Relaxed structures: CuAgHgSnSe4

In CuAgHgSnSe4, every Hg atom was replaced by Mn, Zn or Cd. Each began in the structure of CuAgHgSnSe4, and the atoms and the lattice relaxed within its symmetry.

CuAgHgSnSe4 (I-4), relaxed in LDA+U (VASP):
{"group": "I-4", "cell": {"a": 5.896, "c": 11.481}, "sites": [["Ag", "2d", 0, 0.5, 0.75], ["Cu", "2c", 0, 0.5, 0.25], ["Hg", "2a", 0, 0, 0], ["Se", "8g", 0.2291, 0.7414, 0.3634], ["Sn", "2b", 0, 0, 0.5]]}

CuAgMnSnSe4 (I-4), spin-polarized, relaxed in PBEsol (our DFT code):
{"group": "I-4", "cell": {"a": 5.814, "c": 11.499}, "sites": [["Ag", "2d", 0, 0.5, 0.75], ["Cu", "2c", 0, 0.5, 0.25], ["Mn", "2a", 0, 0, 0], ["Se", "8g", 0.2243, 0.2558, 0.1294], ["Sn", "2b", 0, 0, 0.5]]}

CuAgZnSnSe4 (I-4), relaxed in r2SCAN (our DFT code):
{"group": "I-4", "cell": {"a": 5.788, "c": 11.781}, "sites": [["Ag", "2d", 0, 0.5, 0.75], ["Cu", "2c", 0, 0.5, 0.25], ["Se", "8g", 0.226, 0.2585, 0.1264], ["Sn", "2b", 0, 0, 0.5], ["Zn", "2a", 0, 0, 0]]}

CuAgZnSnSe4 (I-4), relaxed in PBEsol (our DFT code):
{"group": "I-4", "cell": {"a": 5.763, "c": 11.611}, "sites": [["Ag", "2d", 0, 0.5, 0.75], ["Cu", "2c", 0, 0.5, 0.25], ["Se", "8g", 0.2251, 0.2559, 0.1288], ["Sn", "2b", 0, 0, 0.5], ["Zn", "2a", 0, 0, 0]]}

CuAgCdSnSe4 (I-4), relaxed in LDA+U (VASP):
{"group": "I-4", "cell": {"a": 5.873, "c": 11.501}, "sites": [["Ag", "2d", 0, 0.5, 0.75], ["Cd", "2a", 0, 0, 0], ["Cu", "2c", 0, 0.5, 0.25], ["Se", "8g", 0.2305, 0.7398, 0.3647], ["Sn", "2b", 0, 0, 0.5]]}

CuAgMnSnSe4 (I-4), held on the lattice of CuAgHgSnSe4, spin-polarized, relaxed in r2SCAN (our DFT code):
{"group": "I-4", "cell": {"a": 6.009, "c": 11.674}, "sites": [["Ag", "2d", 0, 0.5, 0.75], ["Cu", "2c", 0, 0.5, 0.25], ["Mn", "2a", 0, 0, 0], ["Se", "8g", 0.2328, 0.2664, 0.1281], ["Sn", "2b", 0, 0, 0.5]]}

CuAgMnSnSe4 (I-4), held on the lattice of CuAgHgSnSe4, spin-polarized, relaxed in PBEsol (our DFT code):
{"group": "I-4", "cell": {"a": 5.958, "c": 11.566}, "sites": [["Ag", "2d", 0, 0.5, 0.75], ["Cu", "2c", 0, 0.5, 0.25], ["Mn", "2a", 0, 0, 0], ["Se", "8g", 0.2268, 0.2586, 0.1294], ["Sn", "2b", 0, 0, 0.5]]}
